Relaxed structures: Sc4IrNi2Zn

A uniaxial stress strained Sc4IrNi2Zn along [1-100]. Positive strain is tensile. Indices refer to the conventional cell of the ordered crystal (R-3m). On the cubic axes of the simpler crystal in which Zn and Ir aren't told apart, [1-100] is of the type <211>. The atoms and the rest of the lattice relaxed, so that the only stress is the imposed one.

Sc4IrNi2Zn (R-3m), relaxed in PBEsol (VASP):
{"group": "R-3m", "cell": {"a": 4.504, "c": 22.172}, "sites": [["Ir", "3a", 0, 0, 0], ["Ni", "6c", 0, 0, 0.2503], ["Sc", "6c", 0, 0, 0.1223], ["Sc", "6c", 0, 0, 0.373], ["Zn", "3b", 0, 0, 0.5]]}

Sc4IrNi2Zn (R-3m), -0.5% uniaxial strain along [1-100], relaxed in r2SCAN (VASP):
{"group": "C2/m", "cell": {"a": 7.826, "b": 4.549, "c": 7.913, "beta": 109.23}, "sites": [["Ir", "2a", 0, 0, 0], ["Ni", "4i", 0.2496, 0.5, 0.2487], ["Sc", "4i", 0.1219, 0, 0.3669], ["Sc", "4i", 0.1269, 0.5, 0.8807], ["Zn", "2d", 0, 0.5, 0.5]]}

Sc4IrNi2Zn (R-3m), -0.5% uniaxial strain along [1-100], relaxed in PBEsol (VASP):
{"group": "C2/m", "cell": {"a": 7.762, "b": 4.512, "c": 7.839, "beta": 109.23}, "sites": [["Ir", "2a", 0, 0, 0], ["Ni", "4i", 0.2498, 0.5, 0.2491], ["Sc", "4i", 0.1219, 0, 0.3669], ["Sc", "4i", 0.1269, 0.5, 0.8807], ["Zn", "2d", 0, 0.5, 0.5]]}

Sc4IrNi2Zn (R-3m), -1% uniaxial strain along [1-100], relaxed in r2SCAN (VASP):
{"group": "C2/m", "cell": {"a": 7.787, "b": 4.556, "c": 7.918, "beta": 109.09}, "sites": [["Ir", "2a", 0, 0, 0], ["Ni", "4i", 0.2496, 0.5, 0.2486], ["Sc", "4i", 0.1215, 0, 0.3668], ["Sc", "4i", 0.1269, 0.5, 0.8806], ["Zn", "2d", 0, 0.5, 0.5]]}

Sc4IrNi2Zn (R-3m), -1% uniaxial strain along [1-100], relaxed in PBEsol (VASP):
{"group": "C2/m", "cell": {"a": 7.723, "b": 4.52, "c": 7.843, "beta": 109.08}, "sites": [["Ir", "2a", 0, 0, 0], ["Ni", "4i", 0.2498, 0.5, 0.2491], ["Sc", "4i", 0.1216, 0, 0.3668], ["Sc", "4i", 0.1269, 0.5, 0.8806], ["Zn", "2d", 0, 0.5, 0.5]]}

Sc4IrNi2Zn (R-3m), -1.5% uniaxial strain along [1-100], relaxed in r2SCAN (VASP):
{"group": "C2/m", "cell": {"a": 7.747, "b": 4.564, "c": 7.924, "beta": 108.95}, "sites": [["Ir", "2a", 0, 0, 0], ["Ni", "4i", 0.2496, 0.5, 0.2486], ["Sc", "4i", 0.1211, 0, 0.3668], ["Sc", "4i", 0.1268, 0.5, 0.8804], ["Zn", "2d", 0, 0.5, 0.5]]}

Sc4IrNi2Zn (R-3m), -1.5% uniaxial strain along [1-100], relaxed in PBEsol (VASP):
{"group": "C2/m", "cell": {"a": 7.684, "b": 4.527, "c": 7.847, "beta": 108.92}, "sites": [["Ir", "2a", 0, 0, 0], ["Ni", "4i", 0.2498, 0.5, 0.249], ["Sc", "4i", 0.1212, 0, 0.3668], ["Sc", "4i", 0.1268, 0.5, 0.8804], ["Zn", "2d", 0, 0.5, 0.5]]}

Sc4IrNi2Zn (R-3m), -1.5% uniaxial strain along [1-100], other dimensions held, relaxed in r2SCAN (VASP):
{"group": "C2/m", "cell": {"a": 7.747, "b": 4.541, "c": 7.896, "beta": 109.09}, "sites": [["Ir", "2a", 0, 0, 0], ["Ni", "4i", 0.2496, 0.5, 0.2487], ["Sc", "4i", 0.1216, 0, 0.3673], ["Sc", "4i", 0.1267, 0.5, 0.8801], ["Zn", "2d", 0, 0.5, 0.5]]}

Sc4IrNi2Zn (R-3m), -1.5% uniaxial strain along [1-100], other dimensions held, relaxed in PBEsol (VASP):
{"group": "C2/m", "cell": {"a": 7.684, "b": 4.504, "c": 7.822, "beta": 109.12}, "sites": [["Ir", "2a", 0, 0, 0], ["Ni", "4i", 0.2497, 0.5, 0.2491], ["Sc", "4i", 0.1216, 0, 0.3673], ["Sc", "4i", 0.1267, 0.5, 0.8801], ["Zn", "2d", 0, 0.5, 0.5]]}
